Relaxed structures: Ru4Rh

The amount of Pt in Ru4Rh was varied, by putting it in place of one Ru atom (site 1 of 4) in cells of 30 and 10 atoms. In each cell the atoms and the lattice relaxed.

Ru4Rh (P-3m1), relaxed in r2SCAN+SOC:
{"group": "P-3m1", "cell": {"a": 2.705, "c": 21.384}, "sites": [["Rh", "2d", "1/3", "2/3", 0.052], ["Ru", "2d", "1/3", "2/3", 0.2504], ["Ru", "2d", "1/3", "2/3", 0.4504], ["Ru", "2d", "1/3", "2/3", 0.6496], ["Ru", "2d", "1/3", "2/3", 0.8477]]}

Ru4Rh (P-3m1), relaxed in HISS:
{"group": "P-3m1", "cell": {"a": 2.673, "c": 21.156}, "sites": [["Rh", "2d", "1/3", "2/3", 0.0532], ["Ru", "2d", "1/3", "2/3", 0.2514], ["Ru", "2d", "1/3", "2/3", 0.4507], ["Ru", "2d", "1/3", "2/3", 0.6491], ["Ru", "2d", "1/3", "2/3", 0.8458]]}

Pt substituting for Ru (site 1 of 4) in Ru4Rh (P-3m1), 4.17% Pt, relaxed in r2SCAN:
{"group": "P31m", "cell": {"a": 4.689, "c": 21.429}, "sites": [["Pt", "1a", 0, 0, 0.1524], ["Rh", "1a", 0, 0, 0.9472], ["Rh", "2b", "1/3", "2/3", 0.9469], ["Rh", "3c", 0, 0.6651, 0.0502], ["Ru", "1a", 0, 0, 0.3507], ["Ru", "1a", 0, 0, 0.5496], ["Ru", "1a", 0, 0, 0.7491], ["Ru", "2b", "1/3", "2/3", 0.1527], ["Ru", "2b", "1/3", "2/3", 0.3514], ["Ru", "2b", "1/3", "2/3", 0.5501], ["Ru", "2b", "1/3", "2/3", 0.7492], ["Ru", "3c", 0, 0.6631, 0.2525], ["Ru", "3c", 0, 0.6659, 0.4508], ["Ru", "3c", 0, 0.6664, 0.8471], ["Ru", "3c", 0, 0.6666, 0.6496]]}

Pt substituting for Ru (site 1 of 4) in Ru4Rh (P-3m1), 4.17% Pt, relaxed in PBEsol:
{"group": "P31m", "cell": {"a": 4.666, "c": 21.347}, "sites": [["Pt", "1a", 0, 0, 0.1523], ["Rh", "1a", 0, 0, 0.9474], ["Rh", "2b", "1/3", "2/3", 0.9471], ["Rh", "3c", 0, 0.6653, 0.0501], ["Ru", "1a", 0, 0, 0.3507], ["Ru", "1a", 0, 0, 0.5497], ["Ru", "1a", 0, 0, 0.7492], ["Ru", "2b", "1/3", "2/3", 0.1524], ["Ru", "2b", "1/3", "2/3", 0.3513], ["Ru", "2b", "1/3", "2/3", 0.5501], ["Ru", "2b", "1/3", "2/3", 0.7493], ["Ru", "3c", 0, 0.6635, 0.2523], ["Ru", "3c", 0, 0.6661, 0.4507], ["Ru", "3c", 0, 0.6664, 0.8474], ["Ru", "3c", 0, 0.6666, 0.6496]]}

Pt substituting for Ru (site 1 of 4) in Ru4Rh (P-3m1), 4.17% Pt, relaxed in r2SCAN+SOC:
{"group": "P31m", "cell": {"a": 4.689, "c": 21.436}, "sites": [["Pt", "1a", 0, 0, 0.1525], ["Rh", "1a", 0, 0, 0.9472], ["Rh", "2b", "1/3", "2/3", 0.9469], ["Rh", "3c", 0, 0.6652, 0.0502], ["Ru", "1a", 0, 0, 0.3507], ["Ru", "1a", 0, 0, 0.5496], ["Ru", "1a", 0, 0, 0.7491], ["Ru", "2b", "1/3", "2/3", 0.1527], ["Ru", "2b", "1/3", "2/3", 0.3514], ["Ru", "2b", "1/3", "2/3", 0.5501], ["Ru", "2b", "1/3", "2/3", 0.7492], ["Ru", "3c", 0, 0.6633, 0.2525], ["Ru", "3c", 0, 0.6661, 0.4508], ["Ru", "3c", 0, 0.6664, 0.8471], ["Ru", "3c", 0, 0.6666, 0.6495]]}

Pt substituting for Ru (site 1 of 4) in Ru4Rh (P-3m1), 4.17% Pt, relaxed in HSE06:
{"group": "P31m", "cell": {"a": 4.657, "c": 21.268}, "sites": [["Pt", "1a", 0, 0, 0.8469], ["Rh", "1a", 0, 0, 0.0533], ["Rh", "2b", "1/3", "2/3", 0.0538], ["Rh", "3c", 0, 0.3346, 0.9496], ["Ru", "1a", 0, 0, 0.2512], ["Ru", "1a", 0, 0, 0.4508], ["Ru", "1a", 0, 0, 0.6494], ["Ru", "2b", "1/3", "2/3", 0.2509], ["Ru", "2b", "1/3", "2/3", 0.4499], ["Ru", "2b", "1/3", "2/3", 0.6483], ["Ru", "2b", "1/3", "2/3", 0.8467], ["Ru", "3c", 0, 0.3334, 0.3504], ["Ru", "3c", 0, 0.3338, 0.1534], ["Ru", "3c", 0, 0.3346, 0.5491], ["Ru", "3c", 0, 0.3381, 0.7472]]}

Pt substituting for Ru (site 1 of 4) in Ru4Rh (P-3m1), 4.17% Pt, relaxed in HISS:
{"group": "P31m", "cell": {"a": 4.636, "c": 21.188}, "sites": [["Pt", "1a", 0, 0, 0.1537], ["Rh", "1a", 0, 0, 0.9461], ["Rh", "2b", "1/3", "2/3", 0.9455], ["Rh", "3c", 0, 0.665, 0.0506], ["Ru", "1a", 0, 0, 0.3507], ["Ru", "1a", 0, 0, 0.5491], ["Ru", "1a", 0, 0, 0.7485], ["Ru", "2b", "1/3", "2/3", 0.1541], ["Ru", "2b", "1/3", "2/3", 0.352], ["Ru", "2b", "1/3", "2/3", 0.5501], ["Ru", "2b", "1/3", "2/3", 0.7487], ["Ru", "3c", 0, 0.6613, 0.2531], ["Ru", "3c", 0, 0.6653, 0.451], ["Ru", "3c", 0, 0.6663, 0.8461], ["Ru", "3c", 0, 0.6666, 0.6495]]}

Pt substituting for Ru (site 1 of 4) in Ru4Rh (P-3m1), 12.5% Pt, relaxed in r2SCAN:
10
Lattice="2.7089 0 0 -1.3545 2.346 0 0 0 21.6148" pbc="T T T"
Rh 0 1.564 0.985
Pt 1.354 0.782 3.296
Ru 0 1.564 5.566
Ru 1.354 0.782 7.64
Ru 0 1.564 9.771
Ru 1.354 0.782 11.912
Ru 0 1.564 14.038
Ru 1.354 0.782 16.175
Ru 0 1.564 18.274
Rh 1.354 0.782 20.416

Pt substituting for Ru (site 1 of 4) in Ru4Rh (P-3m1), 12.5% Pt, relaxed in PBEsol:
10
Lattice="2.6966 0 0 -1.3483 2.3353 0 0 0 21.5113" pbc="T T T"
Rh 0 1.557 0.986
Pt 1.348 0.778 3.275
Ru 0 1.557 5.526
Ru 1.348 0.778 7.597
Ru 0 1.557 9.721
Ru 1.348 0.778 11.854
Ru 0 1.557 13.972
Ru 1.348 0.778 16.101
Ru 0 1.557 18.196
Rh 1.348 0.778 20.328

Pt substituting for Ru (site 1 of 4) in Ru4Rh (P-3m1), 12.5% Pt, relaxed in r2SCAN+SOC:
10
Lattice="2.7099 0 0 -1.355 2.3468 0 0 0 21.6082" pbc="T T T"
Rh 0 1.565 0.99
Pt 1.355 0.782 3.294
Ru 0 1.565 5.56
Ru 1.355 0.782 7.636
Ru 0 1.565 9.767
Ru 1.355 0.782 11.907
Ru 0 1.565 14.035
Ru 1.355 0.782 16.17
Ru 0 1.565 18.269
Rh 1.355 0.782 20.412

Pt substituting for Ru (site 1 of 4) in Ru4Rh (P-3m1), 12.5% Pt, relaxed in HSE06:
10
Lattice="2.6916 0 0 -1.3458 2.331 0 0 0 21.4662" pbc="T T T"
Rh 0 1.554 0.974
Pt 1.346 0.777 3.291
Ru 0 1.554 5.558
Ru 1.346 0.777 7.604
Ru 0 1.554 9.705
Ru 1.346 0.777 11.828
Ru 0 1.554 13.944
Ru 1.346 0.777 16.05
Ru 0 1.554 18.123
Rh 1.346 0.777 20.254

Pt substituting for Ru (site 1 of 4) in Ru4Rh (P-3m1), 12.5% Pt, relaxed in HISS:
10
Lattice="2.679 0 0 -1.3395 2.3201 0 0 0 21.4075" pbc="T T T"
Rh 0 1.547 0.976
Pt 1.339 0.773 3.298
Ru 0 1.547 5.561
Ru 1.339 0.773 7.595
Ru 0 1.547 9.681
Ru 1.339 0.773 11.794
Ru 0 1.547 13.905
Ru 1.339 0.773 15.994
Ru 0 1.547 18.052
Rh 1.339 0.773 20.182
